Crystal record: RbKC2 (Pnma)

The starting structure is a calculated one from the Materials Cloud three-dimensional crystals database, as copied in the data set Massive Atomic Diversity.

How was it computed?
Structure relaxed by HSE06 in our DFT code. Relaxed separately: r2SCAN (our DFT code) and the machine-learned potential PET-MAD-S 1.6.

Computing times, on virtual CPUs of a shared AMD EPYC server
Method | k-points | One run
HSE06 (our DFT code) | 3×4×3 | 67 s on 2 CPUs
HSE06 (VASP) | 2×3×2 | not given
r2SCAN (our DFT code) | 3×4×3 | 46 s on 1 CPU
r2SCAN+D3(BJ)-ATM (our DFT code) | 3×4×3 | 24 s on 1 CPU
SCAN+rVV10 (VASP) | 3×4×3 | not given
HISS (our DFT code) | 2×3×2 | 88 s on 1 CPU
PET-MAD-S 1.6 | n/a | under 1 s on 1 CPU
One run is the wall time to compute the 16-atom cell from scratch, at fixed geometry with those k-points, plus any analysis of its bands, orbitals and charges, which differs between methods. Semilocal runs correct the energies, forces and stresses of HSE06 (VASP) and HISS (our DFT code) for a coarse k-mesh, and a single run's time leaves them out.

The formation energy's elemental references include diamond-cubic C.

Where are the atoms?
The crystal is orthorhombic (Pnma). Its primitive cell in POSCAR format:
RbKC2
1.0
7.9015 0 0
0 5.7561 0
0 0 9.022
C K Rb
8 4 4
Direct
0.7371 0.6409 0.8935
0.2629 0.3591 0.1065
0.7629 0.3591 0.3935
0.2371 0.6409 0.6065
0.2371 0.8591 0.6065
0.7629 0.1409 0.3935
0.2629 0.1409 0.1065
0.7371 0.8591 0.8935
0.6372 0.25 0.0878
0.3628 0.75 0.9122
0.8628 0.75 0.5878
0.1372 0.25 0.4122
0.528 0.25 0.674
0.472 0.75 0.326
0.972 0.75 0.174
0.028 0.25 0.826

What does the calculation predict?
Band gap (eV): HSE06 gives 5.03, r2SCAN gives 4.13
Formation energy (eV/atom): HSE06 gives 0.247, r2SCAN gives 0.094, PET-MAD-S 1.6 gives 0.101
Volume per atom (Å³): HSE06 gives 25.65, r2SCAN gives 25.34, PET-MAD-S 1.6 gives 25.53
Bulk modulus (GPa): PET-MAD-S 1.6 gives 21

In HSE06 the gap is nearly direct.

What is known of its stability?
At 0 K, PBEsol in our DFT code finds no imaginary vibration at the zone centre. In HSE06 it is unstable against its elements.